Triclinic In4AlGaP6 from first principles

This crystal was modelled from In2GaAs3 (Cm; itself made from InAs by substitution) by replacing As by P, then replacing 50% of the Ga by Al in an ordered pattern.

How was it computed?
We optimised the atoms and lattice with plane-wave PBEsol in VASP. We then ran the hybrid HSE06@PBE (GPAW) on the result.

Computing times, on virtual CPUs of a shared server
Method | k-points | One run
PBEsol (VASP) | 3×3×2 | not given
r2SCAN (VASP) | 3×3×2 | not given
HSE06@PBE (GPAW) | 2×2×1 | 2.2 min on 6 CPUs
One run is the wall time to compute the 24-atom cell from scratch, at fixed geometry with those k-points, plus any analysis of its bands, orbitals and charges, which differs between methods.

The formation energy's elemental references include orthorhombic P.

What does the calculation predict?
Property | PBEsol | HSE06@PBE
Band gap (eV) | 0.99 | 1.84
Formation energy (eV/atom) | −0.280 | n/a
Volume per atom (Å³) | 23.56 | n/a

In PBEsol the gap is direct in this ordered cell; the valence edge is mainly P p; the conduction edge is mainly P s and In s. The tight-binding model GFN1-xTB has no result, as it failed a test of convergence.

What is known of its stability?
At 0 K, the machine-learned potential PET-OMAD-S finds no imaginary vibration at the zone centre.

Where are the atoms?
The crystal is triclinic (P1). Its primitive cell in extended XYZ format, in Å:
24
Lattice="0.0003 -8.1018 0.0009 2.3529 -4.0502 -6.6253 8.186 -2.0265 6.6088" pbc="T T T"
Al 1.14 -2.024 -0.857
Al 7.04 -8.102 2.498
Ga 1.146 -6.076 -0.858
Ga 7.045 -4.052 2.496
P 0.118 -8.097 -0.061
P 0.117 -4.053 -0.062
P 7.049 -8.102 0.12
P 7.042 -4.053 0.119
P 4.702 -12.153 -3.301
P 4.697 -8.102 -3.302
P 3.37 -6.077 -0.071
P 3.369 -2.024 -0.075
P 9.246 -4.051 3.366
P 9.247 -8.101 3.368
P 5.956 -6.074 3.219
P 5.957 -10.131 3.219
In 8.236 -10.131 -0.848
In 8.237 -6.076 -0.848
In 4.673 -4.051 -0.795
In 4.677 -8.101 -0.795
In 2.313 -4.049 -4.136
In 2.309 -8.102 -4.136
In 3.534 -6.076 2.442
In 3.535 -2.029 2.44